Computed properties of Sr7CaP4 (R3m)

Sr7CaP4 was built from Sr2P (R-3m) by replacing 12.5% of the Sr by Ca in an ordered pattern.

How was it computed?
r2SCAN+D3(BJ): meta-GGA DFT, gave the structure
HSE06+D3(BJ): hybrid DFT, relaxed for itself
rVV10: plane-wave DFT, relaxed for itself

Computing times, on virtual CPUs of a shared AMD EPYC server
Method | k-points | One run
r2SCAN+D3(BJ) | 4×4×4 | 78 s on 1 CPU
rVV10 | 4×4×4 | 36 s on 1 CPU
r2SCAN+rVV10 | 4×4×4 | 66 s on 1 CPU
HISS | 4×4×4 | 70 s on 6 CPUs
HSE06+D3(BJ) | 4×4×4 | 88 s on 4 CPUs
One run is the wall time to compute the 12-atom cell from scratch, at fixed geometry with those k-points, plus any analysis of its bands, orbitals and charges, which differs between methods.

The formation energy's elemental references include orthorhombic P. HSE06+D3(BJ): In tests on layered crystals, this functional made a layer's own lattice about 1% too small, and put the layers about 3% too close. HSE06+D3(BJ) tends to make a metal's bands too wide and its moments too large, so a GGA is often nearer to measurement. The density of states is a broadened average over interpolated bands, and can be 20% or more from the value at the Fermi level itself.

What does the calculation predict?
Property | r2SCAN+D3(BJ) | HSE06+D3(BJ) | rVV10
Formation energy (eV/atom) | −1.013 | −0.936 | −0.872
Volume per atom (Å³) | 40.88 | 38.86 | 40.69
Bulk modulus (GPa) | n/a | 20 | 18
Density of states within 0.4 eV of E_F (states/eV per atom) | 0.46 | 0.41 | 0.56
Shear modulus (GPa) | n/a | 10 | 9
Debye temperature from elasticity (K) | n/a | 186 | 175

It has no band gap in r2SCAN+D3(BJ). It has none in HISS or HSE06+D3(BJ) either.

What is known of its stability?
At 0 K, r2SCAN+D3(BJ) finds no imaginary vibration at the zone centre.

Where are the atoms?
The crystal is trigonal (R3m). Its primitive cell in fractional coordinates:
a, b, c = 8.9, 8.9, 8.9 Å; α, β, γ = 59.31°, 59.31°, 59.31°
P 0.9994 0.9994 0.9994
P 0.9977 0.5036 0.5036
P 0.5036 0.9977 0.5036
P 0.5036 0.5036 0.9977
Ca 0.7289 0.7289 0.7289
Sr 0.7421 0.238 0.238
Sr 0.238 0.7421 0.238
Sr 0.238 0.238 0.7421
Sr 0.2609 0.7616 0.7616
Sr 0.2645 0.2645 0.2645
Sr 0.7616 0.7616 0.2609
Sr 0.7616 0.2609 0.7616